Orthorhombic VMoN2 from first principles

VMoN2 was modelled from NbMoN2 (Pnnm; itself made from MoN by substitution) by replacing Nb by V.

Method
Structure relaxed by PBEsol in our DFT code. Relaxed separately: the machine-learned potential PET-MAD-S 1.6.

Computing times, on virtual CPUs of a shared AMD EPYC server
Method | k-points | One run
PBEsol (our DFT code) | 8×7×13 | 33 s on 1 CPU
r2SCAN (our DFT code) | 8×7×13 | 56 s on 1 CPU
OFR2 (VASP) | 8×7×13 | not given
HSE06 (our DFT code) | 7×6×11 | 43 s on 4 CPUs
RPA@r2SCAN (VASP) | n/a | not given
PET-MAD-S 1.6 | n/a | under 1 s on 1 CPU
One run is the wall time to compute the 8-atom cell from scratch, at fixed geometry with those k-points, plus any analysis of its bands, orbitals and charges, which differs between methods. The RPA's time for a cell covers about twenty starts of its program, on the primitive cell and several k-meshes, which count as one run.

The resistivity is only the part that phonons cause in a perfect, ordered crystal, by the Boltzmann equation with harmonic phonons and no thermal expansion. In tests, half of 74 compounds measured 1.1 to 2 times r2SCAN's value, or 1.2 to 2.1 times PBEsol's, in part from their defects. A quarter measured more, carbides often several times as much, and a few about a third less than was computed. The mean over directions is the inverse of the mean conductivity, and is near a polycrystal's value.

Structure
The crystal is orthorhombic (Pnnm). Its primitive cell in POSCAR format:
VMoN2
1.0
4.8114 0 0
0 5.4626 0
0 0 2.781
N V Mo
4 2 2
Direct
0.1646 0.2552 0.5
0.3354 0.7552 0
0.6646 0.2448 0
0.8354 0.7448 0.5
0 0.5 0
0.5 0 0.5
0 0 0
0.5 0.5 0.5

Properties
Property | PBEsol | PET-MAD-S 1.6
Formation energy (eV/atom) | −0.928 | −0.864
Volume per atom (Å³) | 9.14 | 9.39
Resistivity from phonons at 300 K (mean over directions), in μΩ cm | 22.6 | n/a
Bulk modulus (GPa) | 367 | 294

It has no band gap in PBEsol, and the states at the Fermi level are mainly V d and Mo d. It has none in HSE06 either.

Stability
At 0 K, PBEsol finds no imaginary vibration in a supercell of 240 atoms, though r2SCAN in our DFT code finds an imaginary vibration in a supercell of 128 atoms, which may only come from too few k-points. The RPA's numerical error is about 5 meV per atom in a crystal with a clear gap and 15 in one without, or at times three times that, so it doesn't resolve smaller differences. In RPA@r2SCAN (VASP), at the PBEsol geometry and so with some strain energy, this crystal's formation energy from the elements is −0.733 eV/atom.